Relaxed structures: Al2O3

Hydrostatic pressure was applied to Al2O3. The atoms and the lattice relaxed at each pressure.

Al2O3 (C2/m), at 2.5 GPa, relaxed in PBEsol (GPAW):
{"group": "C2/m", "cell": {"a": 11.786, "b": 2.919, "c": 5.638, "beta": 104.07}, "sites": [["Al", "4i", 0.0915, 0, 0.7968], ["Al", "4i", 0.1583, 0.5, 0.3175], ["O", "4i", 0.0048, 0.5, 0.744], ["O", "4i", 0.1635, 0, 0.1101], ["O", "4i", 0.1729, 0, 0.5643]]}

Al2O3 (C2/m), at 5 GPa, relaxed in PBEsol (GPAW):
{"group": "C2/m", "cell": {"a": 11.713, "b": 2.908, "c": 5.624, "beta": 104.07}, "sites": [["Al", "4i", 0.0922, 0, 0.7975], ["Al", "4i", 0.1584, 0.5, 0.3176], ["O", "4i", 0.0049, 0.5, 0.7451], ["O", "4i", 0.1649, 0, 0.1106], ["O", "4i", 0.1724, 0, 0.5631]]}

Al2O3 (C2/m), at 7.5 GPa, relaxed in PBEsol (GPAW):
{"group": "C2/m", "cell": {"a": 11.638, "b": 2.898, "c": 5.613, "beta": 104.11}, "sites": [["Al", "4i", 0.093, 0, 0.7983], ["Al", "4i", 0.1585, 0.5, 0.3177], ["O", "4i", 0.0052, 0.5, 0.7465], ["O", "4i", 0.1665, 0, 0.1112], ["O", "4i", 0.1719, 0, 0.5618]]}

Al2O3 (C2/m), at 10 GPa, relaxed in PBEsol (GPAW):
{"group": "C2/m", "cell": {"a": 11.557, "b": 2.889, "c": 5.606, "beta": 104.18}, "sites": [["Al", "4i", 0.0941, 0, 0.7994], ["Al", "4i", 0.1585, 0.5, 0.3179], ["O", "4i", 0.0056, 0.5, 0.7481], ["O", "4i", 0.1681, 0, 0.112], ["O", "4i", 0.1713, 0, 0.5602]]}
